Rb4NaFeO4 (Pmmn)

The starting structure is that of Na5InO4 (Pmmn), with In replaced by Fe, and the Na on one of its sites replaced by Rb.

Method
VASP relaxed the atoms and the lattice in PBE+U, with PBE PAW potentials (O, Na_pv, Fe_pv, Rb_sv), a 520 eV cutoff, Gaussian smearing of 0.05 eV, U = 5.3 eV on Fe d and 3×3×4 k-points along the computed cell's own vectors. r2SCAN was run once at that geometry, with no U, from the same starting spins. The spins are collinear and spin–orbit coupling is left out, so no moment has an orbital part. An atom's moment is the part within a sphere round it, so the atoms' moments needn't add up to the cell's. In a test, such moments on V to Ni lay typically 0.2 to 0.4 μB from measured ordered moments. In a test, a search of spin orders like the one below ended with antiparallel spins for three in four known antiferromagnets, and with parallel ones for seven in eight ferromagnets.

Computing times, on virtual CPUs of a shared server
Method | k-points | Work | Runs | Total CPU time
PBE+U (VASP) | 3×3×4 | 1 cell of 20 atoms, relaxed | 4 | 83 min
r2SCAN (VASP) | 3×3×4 | 1 cell of 20 atoms, fixed geometry | 1 | 44 min
A total includes any relaxation, mostly from another method's geometry, and further runs for band edges, spin states, other properties or references, whose cells and meshes can differ.

A machine-learned potential finds that the relaxed structure, once disturbed, distorts and gains about 43 meV per atom or more. The PBE+U formation energy is against the pure elements, each relaxed by the same method but with no U on Fe. It includes the fitted corrections of Wang et al. (2021) that the Materials Project uses: −0.687 eV for each O and −2.256 eV for each Fe. In a test on known compounds, such values lay typically 0.05 eV per atom from measured enthalpies, and over 0.18 in one case of ten. It doesn't show whether the crystal is stable against other compounds.

Structure
The crystal is orthorhombic (Pmmn). Its 20-atom cell in extended XYZ format, in Å:
20
Lattice="7.6215 0 0 0 9.0766 0 0 0 6.6112" pbc="T T T"
O 0 1.612 0.284
O 0 7.465 0.284
O 5.942 0 2.381
O 1.679 0 2.381
O 2.132 4.538 4.231
O 5.49 4.538 4.231
O 3.811 2.927 6.327
O 3.811 6.15 6.327
Na 0 4.538 4.998
Na 3.811 0 1.613
Fe 0 0 1.34
Fe 3.811 4.538 5.272
Rb 5.664 6.247 1.704
Rb 1.853 7.368 4.907
Rb 1.958 6.247 1.704
Rb 5.664 2.83 1.704
Rb 5.768 7.368 4.907
Rb 1.853 1.708 4.907
Rb 5.768 1.708 4.907
Rb 1.958 2.83 1.704

Spin moments in μB, in the same order of atoms:
PBE+U: 0.14 0.14 0.12 0.12 0.12 0.12 0.14 0.14 0.01 0.01 4.17 4.17 0.00 0.00 0.00 0.00 0.00 0.00 0.00 0.00
r2SCAN: 0.19 0.19 0.17 0.17 0.17 0.17 0.19 0.19 0.01 0.01 3.94 3.94 0.00 0.00 0.00 0.00 0.00 0.00 0.00 0.00

Results
Net spin moment of the 20-atom cell: PBE+U gives 10.00 μB, r2SCAN gives 10.00 μB
Formation energy: PBE+U gives −1.437 eV/atom
Volume: PBE+U gives 22.87 Å³ per atom

In PBE+U the state given has parallel spins, and a gap at the computed k-points. Its spins started with sizes of 5 μB on Fe. The crystal was first relaxed from a start with parallel spins, and one other pattern of signs was then tried at that geometry. The first state is the one given. The other had antiparallel spins that cancel, and lay within 1 meV per atom of Fe of it, above or below. So small a difference leaves the true order open. The relaxation kept the symmetry of the atoms and their starting spins. Any distortions of under 0.02 Å were then averaged out.